Computed properties of Ca2CdSbBi (Cmc21)

The starting structure is a calculated one from the Open Quantum Materials Database.

How was it computed?
Structure relaxed by PBEsol in our DFT code. Also run on that structure: the hybrid HSE06 (VASP). Relaxed separately: the machine-learned potential PET-OMat-S and r2SCAN (our DFT code).

Computing times, on virtual CPUs of a shared Intel Xeon server
Method | k-points | One run
PBEsol (our DFT code) | 5×4×5 | 2.2 min on 2 CPUs
r2SCAN (our DFT code) | 5×4×5 | 87 s on 2 CPUs
HISS (our DFT code) | 3×2×3 | 6.9 min on 1 CPU
HSE06 (VASP) | 3×2×3 | not given
PET-OMat-S | n/a | under 1 s on 1 CPU
One run is the wall time to compute the 10-atom cell from scratch, at fixed geometry with those k-points, plus any analysis of its bands, orbitals and charges, which differs between methods. Semilocal runs correct the energies, forces and stresses of HISS (our DFT code) and HSE06 (VASP) for a coarse k-mesh, and a single run's time leaves them out.

Spin-orbit coupling is left out of the properties listed below, though the crystal holds Bi and Sb. The HSE06 k-mesh is coarse, which can put its gap about 0.1 eV off.

Where are the atoms?
data_Ca2CdSbBi
_symmetry_space_group_name_H-M 'Cmc21'
_symmetry_Int_Tables_number 36
_cell_length_a 4.668
_cell_length_b 17.466
_cell_length_c 7.163
_cell_angle_alpha 90
_cell_angle_beta 90
_cell_angle_gamma 90
loop_
_atom_site_label
_atom_site_fract_x
_atom_site_fract_y
_atom_site_fract_z
Ca1 0 0.0185 0.0029
Ca2 0 0.1944 0.3064
Cd1 0 0.4024 0.1755
Sb1 0 0.5674 0.278
Bi1 0 0.1805 0.8001

What does the calculation predict?
Property | PBEsol | HSE06 | PET-OMat-S | r2SCAN
Band gap (eV) | 0.00 | 0.43 | n/a | 0.49
Formation energy (eV/atom) | −0.754 | n/a | −0.710 | −0.887
Volume per atom (Å³) | 29.20 | n/a | 30.97 | 30.52
Bulk modulus (GPa) | 38 | n/a | 33 | 37
Harmonic-mean electron mass (m_e) | n/a | 0.277 | n/a | 0.302
Harmonic-mean hole mass (m_e) | n/a | 0.12 | n/a | 0.14
Shear modulus (GPa) | 23 | n/a | 17 | 23
Debye temperature from elasticity (K) | 209 | n/a | 183 | 213
Highest TO phonon at Γ (cm⁻¹) | 228 | n/a | 214 | 226

It has no band gap in PBEsol.

What is known of its stability?
At 0 K, PBEsol finds no imaginary vibration at the zone centre.